Relaxed structures: IrTe2

One point defect at a time was put into IrTe2: Ir vacancy; Te-on-Ir antisite. The perfect cell has 24 atoms. Its lattice was held, and the atoms relaxed.

A neutral Ir vacancy in IrTe2 (Pa-3), 24-atom cell, relaxed in PBE (VASP):
{"group": "R-3", "cell": {"a": 9.25, "c": 22.657}, "sites": [["Ir", "3a", 0, 0, 0], ["Ir", "9d", 0, 0.5, 0.5], ["Ir", "9e", 0, 0.5, 0], ["Te", "6c", 0, 0, 0.1851], ["Te", "6c", 0, 0, 0.3174], ["Te", "18f", 0.0003, 0.7506, 0.0624], ["Te", "18f", 0.0134, 0.2563, 0.4405]]}

A neutral Te-on-Ir antisite in IrTe2 (Pa-3), 24-atom cell, relaxed in PBE (VASP):
{"group": "R-3", "cell": {"a": 9.25, "c": 22.657}, "sites": [["Ir", "3a", 0, 0, 0], ["Ir", "9d", 0, 0.5, 0.5], ["Ir", "9e", 0, 0.5, 0], ["Te", "3b", 0, 0, 0.5], ["Te", "6c", 0, 0, 0.1826], ["Te", "6c", 0, 0, 0.321], ["Te", "18f", 0.0107, 0.2547, 0.939], ["Te", "18f", 0.0138, 0.2795, 0.4342]]}
